Relaxed structures: Sr2PtCuAl4

In Sr2PtCuAl4, a fraction x of the Sr atoms was replaced by Ca. Every composition used one cell of 16 atoms with 4 of these sites, and the atoms and the lattice relaxed.

Sr2PtCuAl4 (Pm), relaxed in r2SCAN:
{"group": "Pm", "cell": {"a": 4.188, "b": 7.286, "c": 6.13, "beta": 109.96}, "sites": [["Al", "2c", 0.2694, 0.1905, 0.5389], ["Al", "2c", 0.6302, 0.3143, 0.2605], ["Cu", "1b", 0.1769, 0.5, 0.3538], ["Pt", "1a", 0.7278, 0, 0.4551], ["Sr", "1a", 0.9979, 0, 0.9965], ["Sr", "1b", 0.9048, 0.5, 0.8092]]}

Sr2PtCuAl4 (Pm), relaxed in PBEsol:
{"group": "Pm", "cell": {"a": 4.167, "b": 7.246, "c": 6.022, "beta": 110.22}, "sites": [["Al", "2c", 0.2738, 0.1922, 0.5476], ["Al", "2c", 0.626, 0.3132, 0.2521], ["Cu", "1b", 0.1757, 0.5, 0.3515], ["Pt", "1a", 0.7284, 0, 0.4564], ["Sr", "1a", 0.9998, 0, 0.0003], ["Sr", "1b", 0.9031, 0.5, 0.8059]]}

Sr2PtCuAl4 (Pm), relaxed in HSE06:
{"group": "Pm", "cell": {"a": 4.202, "b": 7.314, "c": 6.114, "beta": 110.09}, "sites": [["Al", "2c", 0.2702, 0.189, 0.5403], ["Al", "2c", 0.6292, 0.3122, 0.2587], ["Cu", "1b", 0.1774, 0.5, 0.3549], ["Pt", "1a", 0.7278, 0, 0.4551], ["Sr", "1a", 0.9981, 0, 0.9967], ["Sr", "1b", 0.9046, 0.5, 0.8088]]}

Sr3CaPt2Cu2Al8 (Cm), relaxed in PBEsol:
{"group": "Cm", "cell": {"a": 8.332, "b": 14.436, "c": 5.911, "beta": 110.72}, "sites": [["Al", "4b", 0.1878, 0.1547, 0.7563], ["Al", "4b", 0.1902, 0.3437, 0.7557], ["Al", "4b", 0.3606, 0.0957, 0.443], ["Al", "4b", 0.3624, 0.4037, 0.4498], ["Ca", "2a", 0.4986, 0.5, 0.9919], ["Cu", "4b", 0.4122, 0.2488, 0.6491], ["Pt", "2a", 0.132, 0, 0.5317], ["Pt", "2a", 0.1384, 0.5, 0.549], ["Sr", "2a", 0.4994, 0, 0.9981], ["Sr", "4b", 0.0492, 0.248, 0.1973]]}

Sr3CaPt2Cu2Al8 (Cm), relaxed in HSE06:
{"group": "Cm", "cell": {"a": 8.395, "b": 14.584, "c": 6.001, "beta": 110.58}, "sites": [["Al", "4b", 0.1355, 0.0948, 0.5421], ["Al", "4b", 0.1377, 0.4058, 0.5498], ["Al", "4b", 0.3122, 0.1559, 0.252], ["Al", "4b", 0.3132, 0.3458, 0.2497], ["Ca", "2a", 0.0001, 0, 0.0047], ["Cu", "4b", 0.0887, 0.2511, 0.3546], ["Pt", "2a", 0.3611, 0, 0.4487], ["Pt", "2a", 0.3677, 0.5, 0.4674], ["Sr", "2a", 0.4996, 0, 0.9975], ["Sr", "4b", 0.4517, 0.2524, 0.8061]]}

SrCaPtCuAl4 (Pm), relaxed in r2SCAN:
{"group": "Pm", "cell": {"a": 4.18, "b": 7.231, "c": 5.895, "beta": 110.76}, "sites": [["Al", "2c", 0.2754, 0.19, 0.5509], ["Al", "2c", 0.6224, 0.3096, 0.2446], ["Ca", "1a", 0.003, 0, 0.0055], ["Cu", "1b", 0.1761, 0.5, 0.3522], ["Pt", "1a", 0.7306, 0, 0.4616], ["Sr", "1b", 0.9014, 0.5, 0.8032]]}

SrCaPtCuAl4 (Pm), relaxed in PBEsol:
{"group": "Pm", "cell": {"a": 4.168, "b": 7.19, "c": 5.775, "beta": 111.12}, "sites": [["Al", "2c", 0.2812, 0.1916, 0.5625], ["Al", "2c", 0.617, 0.3081, 0.2339], ["Ca", "1a", 0.0056, 0, 0.0106], ["Cu", "1b", 0.1748, 0.5, 0.3496], ["Pt", "1a", 0.7312, 0, 0.4627], ["Sr", "1b", 0.8987, 0.5, 0.7978]]}

SrCaPtCuAl4 (Pm), relaxed in HSE06:
{"group": "Pm", "cell": {"a": 4.196, "b": 7.264, "c": 5.866, "beta": 110.91}, "sites": [["Al", "2c", 0.2772, 0.1887, 0.5546], ["Al", "2c", 0.6207, 0.307, 0.2411], ["Ca", "1a", 0.0035, 0, 0.0062], ["Cu", "1b", 0.1766, 0.5, 0.3533], ["Pt", "1a", 0.7302, 0, 0.4608], ["Sr", "1b", 0.9005, 0.5, 0.8017]]}

SrCa3Pt2Cu2Al8 (Cm), relaxed in PBEsol:
{"group": "Cm", "cell": {"a": 8.325, "b": 14.305, "c": 5.653, "beta": 111.59}, "sites": [["Al", "4b", 0.0534, 0.4046, 0.2211], ["Al", "4b", 0.0587, 0.0962, 0.2282], ["Al", "4b", 0.3913, 0.1527, 0.5752], ["Al", "4b", 0.3957, 0.3465, 0.5725], ["Ca", "2a", 0.1964, 0, 0.7897], ["Ca", "4b", 0.2541, 0.249, 0.0164], ["Cu", "2a", 0.3327, 0, 0.3394], ["Cu", "2a", 0.3402, 0.5, 0.3509], ["Pt", "4b", 0.116, 0.2518, 0.4639], ["Sr", "2a", 0.199, 0.5, 0.7923]]}

SrCa3Pt2Cu2Al8 (Cm), relaxed in HSE06:
{"group": "Cm", "cell": {"a": 8.375, "b": 14.468, "c": 5.74, "beta": 111.36}, "sites": [["Al", "4b", 0.1071, 0.3451, 0.4372], ["Al", "4b", 0.1103, 0.1543, 0.4326], ["Al", "4b", 0.4388, 0.0968, 0.763], ["Al", "4b", 0.4448, 0.4042, 0.7713], ["Ca", "2a", 0.3028, 0, 0.2058], ["Ca", "4b", 0.2471, 0.2488, 0.9889], ["Cu", "2a", 0.1585, 0.5, 0.6446], ["Cu", "2a", 0.1664, 0, 0.6564], ["Pt", "4b", 0.3848, 0.2519, 0.5389], ["Sr", "2a", 0.2997, 0.5, 0.2027]]}

Ca2PtCuAl4 (Pm), relaxed in r2SCAN:
{"group": "Pm", "cell": {"a": 4.157, "b": 7.162, "c": 5.642, "beta": 111.54}, "sites": [["Al", "2c", 0.2862, 0.195, 0.5725], ["Al", "2c", 0.6139, 0.3104, 0.2276], ["Ca", "1a", 0.0083, 0, 0.0158], ["Ca", "1b", 0.8949, 0.5, 0.7908], ["Cu", "1b", 0.1717, 0.5, 0.3435], ["Pt", "1a", 0.7315, 0, 0.4632]]}

Ca2PtCuAl4 (Pm), relaxed in PBEsol:
{"group": "Pm", "cell": {"a": 4.154, "b": 7.1, "c": 5.547, "beta": 111.93}, "sites": [["Al", "2c", 0.2925, 0.1967, 0.585], ["Al", "2c", 0.6077, 0.3089, 0.2154], ["Ca", "1a", 0.0116, 0, 0.0228], ["Ca", "1b", 0.8916, 0.5, 0.7839], ["Cu", "1b", 0.1698, 0.5, 0.3397], ["Pt", "1a", 0.7331, 0, 0.4663]]}

Ca2PtCuAl4 (Pm), relaxed in HSE06:
{"group": "Pm", "cell": {"a": 4.18, "b": 7.187, "c": 5.623, "beta": 111.69}, "sites": [["Al", "2c", 0.288, 0.1935, 0.5761], ["Al", "2c", 0.612, 0.3082, 0.2238], ["Ca", "1a", 0.0093, 0, 0.0172], ["Ca", "1b", 0.8937, 0.5, 0.7889], ["Cu", "1b", 0.172, 0.5, 0.3443], ["Pt", "1a", 0.7315, 0, 0.4631]]}
